Relaxed structures: MnFe2Co2

Films of MnFe2Co2 with (010) faces were cut to different thicknesses. Each has the bulk's composition, and bare surfaces. Indices refer to the conventional cell of the ordered crystal (Imm2). The in-plane lattice was held at the bulk's, and all atoms relaxed.

The (010) surface of MnFe2Co2 (Imm2), 3.5 Å film, spin-polarized, relaxed in PBEsol:
10
Lattice="12.2065 0 0 0 2.4308 0 0 0 14.7266" pbc="T T F"
Fe 1.171 1.215 6.346
Mn 3.686 1.215 6.253
Fe 10.963 1.215 6.491
Co 6.127 1.215 6.577
Co 8.569 1.215 6.662
Co 0.023 0 8.15
Co 2.466 0 8.064
Fe 4.86 0 8.235
Fe 7.275 0 8.381
Mn 9.789 0 8.473

The (010) surface of MnFe2Co2 (Imm2), 5.2 Å film, spin-polarized, relaxed in PBEsol (doubtful):
15
Lattice="12.2065 0 0 0 2.4308 0 0 0 16.4532" pbc="T T F"
Mn 3.668 1.215 6.281
Fe 1.212 1.215 6.495
Co 6.099 1.215 6.469
Co 8.528 1.215 6.483
Fe 10.979 1.215 6.523
Co 2.502 0 8.227
Fe 4.885 0 8.227
Fe 7.35 0 8.227
Mn 9.737 0 8.227
Co 12.205 0 8.227
Fe 10.979 1.215 9.93
Fe 1.212 1.215 9.958
Co 6.099 1.215 9.984
Co 8.528 1.215 9.97
Mn 3.668 1.215 10.173

The (010) surface of MnFe2Co2 (Imm2), 6.9 Å film, spin-polarized, relaxed in PBEsol (doubtful):
20
Lattice="12.2065 0 0 0 2.4308 0 0 0 18.1798" pbc="T T F"
Fe 1.184 1.215 6.448
Mn 3.695 1.215 6.381
Co 6.128 1.215 6.51
Co 8.511 1.215 6.513
Fe 10.942 1.215 6.491
Co 2.471 0 8.174
Co 12.192 0 8.178
Fe 4.912 0 8.26
Fe 7.353 0 8.279
Mn 9.748 0 8.253
Fe 1.249 1.215 9.901
Mn 3.645 1.215 9.926
Fe 11.015 1.215 9.92
Co 6.089 1.215 10.002
Co 8.574 1.215 10.006
Co 0.025 0 11.67
Co 2.408 0 11.667
Fe 4.839 0 11.689
Fe 7.287 0 11.732
Mn 9.798 0 11.798
